Relaxed structures: UPt2Si2

In UPt2Si2, every Pt atom was replaced by Ni, Cu or Ir. Each began in the structure of UPt2Si2, and the atoms and the lattice relaxed within its symmetry.

UPt2Si2 (P4/nmm), spin-polarized, unstable to distortion according to a learned potential, relaxed in PBEsol (our DFT code):
{"group": "P4/nmm", "origin": 2, "cell": {"a": 4.154, "c": 9.77}, "sites": [["Pt", "2a", 0.25, 0.75, 0], ["Pt", "2c", 0.25, 0.25, 0.3769], ["Si", "2b", 0.25, 0.75, 0.5], ["Si", "2c", 0.25, 0.25, 0.1349], ["U", "2c", 0.25, 0.25, 0.7465]]}

UPt2Si2 (P4/nmm), spin-polarized, unstable to distortion according to a learned potential, relaxed in r2SCAN (VASP):
{"group": "P4/nmm", "origin": 2, "cell": {"a": 4.199, "c": 9.849}, "sites": [["Pt", "2a", 0.25, 0.75, 0], ["Pt", "2c", 0.25, 0.25, 0.3768], ["Si", "2b", 0.25, 0.75, 0.5], ["Si", "2c", 0.25, 0.25, 0.1331], ["U", "2c", 0.25, 0.25, 0.7458]]}

UNi2Si2 (P4/nmm), spin-polarized, not the ground state, relaxed in r2SCAN (our DFT code) (doubtful):
{"group": "P4/nmm", "origin": 2, "cell": {"a": 3.923, "c": 9.622}, "sites": [["Ni", "2a", 0.25, 0.75, 0], ["Ni", "2c", 0.25, 0.25, 0.3744], ["Si", "2b", 0.25, 0.75, 0.5], ["Si", "2c", 0.25, 0.25, 0.1319], ["U", "2c", 0.25, 0.25, 0.7489]]}

UCu2Si2 (P4/nmm), spin-polarized, relaxed in r2SCAN (VASP):
{"group": "P4/nmm", "origin": 2, "cell": {"a": 3.998, "c": 9.915}, "sites": [["Cu", "2a", 0.25, 0.75, 0], ["Cu", "2c", 0.25, 0.25, 0.3702], ["Si", "2b", 0.25, 0.75, 0.5], ["Si", "2c", 0.25, 0.25, 0.1328], ["U", "2c", 0.25, 0.25, 0.7491]]}

UIr2Si2 (P4/nmm), spin-polarized, not the ground state, relaxed in PBEsol (our DFT code):
{"group": "P4/nmm", "origin": 2, "cell": {"a": 4.059, "c": 9.803}, "sites": [["Ir", "2a", 0.25, 0.75, 0], ["Ir", "2c", 0.25, 0.25, 0.3711], ["Si", "2b", 0.25, 0.75, 0.5], ["Si", "2c", 0.25, 0.25, 0.133], ["U", "2c", 0.25, 0.25, 0.7455]]}
